Crystal record: RuCoNi2Si8 (R-3m)

The starting structure is that of CoSi2 (Fm-3m), with 1/2 of the Co replaced by Ni and 1/4 of the Co replaced by Ru in one ordered arrangement.

The geometry is from PBE (420 eV cutoff) under symmetry constraints. Values from the machine-learned potential PET-OMat-S and r2SCAN follow a separate relaxation.

Computing times, on virtual CPUs of a shared Intel Xeon (Granite Rapids) server
Method | k-points | One run
PBE | 10×10×10 | 2.9 min on 1 CPU
r2SCAN | 10×10×10 | 3 min on 2 CPUs
PET-OMat-S | n/a | under 1 s on 1 CPU
One run is the wall time to compute the 12-atom cell from scratch, at fixed geometry with those k-points, plus any analysis of its bands, orbitals and charges, which differs between methods.

A machine-learned potential finds that this structure, once disturbed, distorts and gains at least 7 meV per atom. The density of states is a broadened average over interpolated bands, and can be 20% or more from the value at the Fermi level itself. The properties listed below are for a state with no moment on Co or Ni.

The crystal is trigonal (R-3m). Its primitive cell in extended XYZ format, in Å:
12
Lattice="1.9211 1.1092 12.8075 -1.9211 1.1092 12.8075 0 -2.2183 12.8075" pbc="T T T"
Si 0 0 26.58
Si 0 0 2.475
Si 0 0 35.948
Si 0 0 11.842
Si 0 0 7.129
Si 0 0 21.508
Si 0 0 16.915
Si 0 0 31.294
Co 0 0 19.211
Ni 0 0 28.935
Ni 0 0 9.488
Ru 0 0 0

Property | PBE | PET-OMat-S | r2SCAN
Formation energy (eV/atom) | −0.386 | −0.378 | −0.380
Volume per atom (Å³) | 13.65 | 13.64 | 13.26
Bulk modulus (GPa) | n/a | 151 | n/a
Density of states within 0.4 eV of E_F (states/eV per atom) | 0.28 | n/a | 0.24

It has no band gap in PBE.

At 0 K, PET-OMat-S finds no imaginary vibration at the zone centre.